Relaxed structures: In4PAs3

In In4PAs3, every P atom was replaced by N or Sb. Each began in the structure of In4PAs3, and the atoms and the lattice relaxed within its symmetry.

In4NAs3 (Amm2), relaxed in PBEsol (VASP):
{"group": "Amm2", "cell": {"a": 4.086, "b": 8.259, "c": 11.648}, "sites": [["As", "2b", 0.5, 0, 0.5033], ["As", "4d", 0, 0.2419, 0.7491], ["In", "2a", 0, 0, 0.3699], ["In", "2a", 0, 0, 0.9035], ["In", "4e", 0.5, 0.22, 0.1115], ["N", "2b", 0.5, 0, 0.0019]]}

In4SbAs3 (Amm2), relaxed in PBEsol (VASP):
{"group": "Amm2", "cell": {"a": 4.382, "b": 8.772, "c": 12.406}, "sites": [["As", "2b", 0.5, 0, 0.5001], ["As", "4d", 0, 0.2487, 0.2499], ["In", "2a", 0, 0, 0.3761], ["In", "2a", 0, 0, 0.8654], ["In", "4e", 0.5, 0.2411, 0.6291], ["Sb", "2b", 0.5, 0, 0.0004]]}
